Crystal record: La3NAs2 (Immm)

This crystal was modelled from La3PAs2 (Immm) by replacing P by N.

Structure relaxed by r2SCAN in a DFT program. Relaxed separately: the hybrid HSE06 and PBEsol.

Computing times, on virtual CPUs of a shared AMD EPYC server
Method | k-points | One run
r2SCAN | 9×9×9 | 1.7 min on 1 CPU
PBEsol | 9×9×9 | 52 s on 1 CPU
r2SCAN+SOC | 9×9×9 | 96 s on 2 CPUs
HSE06 | 7×7×7 | 42 s on 6 CPUs
One run is the wall time to compute the 6-atom cell from scratch, at fixed geometry with those k-points, plus any analysis of its bands, orbitals and charges, which differs between methods.

A machine-learned potential finds that this structure, once disturbed, distorts and gains at least 56 meV per atom. HSE06 tends to make a metal's bands too wide and its moments too large, so a GGA is often nearer to measurement. The density of states is a broadened average over interpolated bands, and can be 20% or more from the value at the Fermi level itself.

The crystal is orthorhombic (Immm). Its primitive cell in JSON:
{"lattice_angstrom": [[-4.0806, 0.0, 0.0], [0.0, 6.0401, 0.0], [2.0403, -3.02, -6.3001]], "species": ["N", "As", "As", "La", "La", "La"], "fractional": [[0.0, 0.5, 0.0], [0.3279, 0.8279, 0.6558], [0.6721, 0.1721, 0.3442], [0.0, 0.0, 0.0], [0.6432, 0.6432, 0.2864], [0.3568, 0.3568, 0.7136]]}

Formation energy (eV/atom): r2SCAN gives −1.560, HSE06 gives −1.480, PBEsol gives −1.317
Volume per atom (Å³): r2SCAN gives 25.88, HSE06 gives 25.65, PBEsol gives 24.81
Bulk modulus (GPa): HSE06 gives 81, PBEsol gives 81
Density of states at E_F (states/eV per atom): r2SCAN gives 0.08, HSE06 gives 0.06, PBEsol gives 0.20
Shear modulus (GPa): HSE06 gives 44, PBEsol gives 43
Debye temperature from elasticity (K): HSE06 gives 297, PBEsol gives 292

It has no band gap in r2SCAN, and the states at the Fermi level are mainly As p and La d. It has none in HSE06 either.

At 0 K, r2SCAN finds it unstable, with imaginary vibration at the zone centre (down to 171i cm⁻¹).